Crystal record: PrCrTeO6 (P-31c)

The starting structure is Materials Project mp-1190273.

Method
VASP relaxed the atoms and the lattice in PBE+U, with PBE PAW potentials (O, Cr_pv, Te, Pr_3), a 520 eV cutoff, Gaussian smearing of 0.05 eV, U = 3.7 eV on Cr d and 5×5×2 k-points along the computed cell's own vectors. r2SCAN was run once at that geometry, with no U, from the same starting spins. Its potential for Cr has the 3p shell in the core. The spins are collinear and spin–orbit coupling is left out, so no moment has an orbital part. An atom's moment is the part within a sphere round it, so the atoms' moments needn't add up to the cell's. In a test, such moments on V to Ni lay typically 0.2 to 0.4 μB from measured ordered moments. In a test, a search of spin orders like the one below ended with antiparallel spins for three in four known antiferromagnets, and with parallel ones for seven in eight ferromagnets.

Computing times, on virtual CPUs of a shared Intel Xeon server
Method | k-points | Work | Runs | Total CPU time
PBE+U (VASP) | 5×5×2 | 1 cell of 18 atoms, relaxed | 3 | 15 min
r2SCAN (VASP) | 5×5×2 | 1 cell of 18 atoms, fixed geometry | 1 | 17 min
A total includes any relaxation, mostly from another method's geometry, and further runs for band edges, spin states, other properties or references, whose cells and meshes can differ.

The 4f electrons of Pr are frozen in the core, as in Pr³⁺, so no computed moment includes theirs. By Hund's rules the free ion has 3.2 μB, from spin and orbit together, and a crystal's field can lower that. The PBE+U formation energy is against the pure elements, each relaxed by the same method but with no U on Cr. It includes the fitted corrections of Wang et al. (2021) that the Materials Project uses: −0.687 eV for each O and −1.999 eV for each Cr. In a test on known compounds, such values lay typically 0.05 eV per atom from measured enthalpies, and over 0.18 in one case of ten. It doesn't show whether the crystal is stable against other compounds.

Structure
The crystal is trigonal, P-31c (No. 163), with a = 5.233 Å, c = 10.330 Å. These and the sites are of the conventional cell, and the computed one has 18 atoms.

Element | Site | Position | Spin moment in PBE+U, without the 4f electrons of Pr (μB) | Spin moment in r2SCAN, without the 4f electrons of Pr (μB)
O | 12i | 0.3732, 0.0097, 0.3560 | −0.01 | 0.00
Cr | 2c | 1/3, 2/3, 1/4 | 2.92 | 2.85
Te | 2d | 2/3, 1/3, 1/4 | 0.02 | 0.03
Pr | 2b | 0, 0, 0 | 0.01 | 0.01

Results
Net spin moment of the 18-atom cell, without the 4f electrons of Pr: PBE+U gives 6.00 μB, r2SCAN gives 6.00 μB
Formation energy: PBE+U gives −2.511 eV/atom
Volume: PBE+U gives 13.61 Å³ per atom

In PBE+U the state given has parallel spins, and a gap at the computed k-points. Its spins started with sizes of 4 μB on Cr. The crystal was first relaxed from a start with parallel spins, and one other pattern of signs was then tried at that geometry. The first state is the one given. The other had antiparallel spins that cancel, and lay within 1 meV per atom of Cr of it, above or below. So small a difference leaves the true order open. The relaxation kept the symmetry of the atoms and their starting spins. Any distortions of under 0.02 Å were then averaged out.